Relaxed structures: Cu2SnBi

In Cu2SnBi, every Cu atom was replaced by Ni or Au. Each began in the structure of Cu2SnBi, and the atoms and the lattice relaxed within its symmetry.

Cu2SnBi (P-6m2), relaxed in PBEsol (VASP):
{"group": "P-6m2", "cell": {"a": 4.232, "c": 5.07}, "sites": [["Bi", "1e", "2/3", "1/3", 0], ["Cu", "2h", "1/3", "2/3", 0.2567], ["Sn", "1b", 0, 0, 0.5]]}

Ni2SnBi (P-6m2), held on the lattice of Cu2SnBi, relaxed in PBEsol (VASP):
{"group": "P-6m2", "cell": {"a": 4.232, "c": 5.07}, "sites": [["Bi", "1e", "2/3", "1/3", 0], ["Ni", "2h", "1/3", "2/3", 0.2565], ["Sn", "1b", 0, 0, 0.5]]}
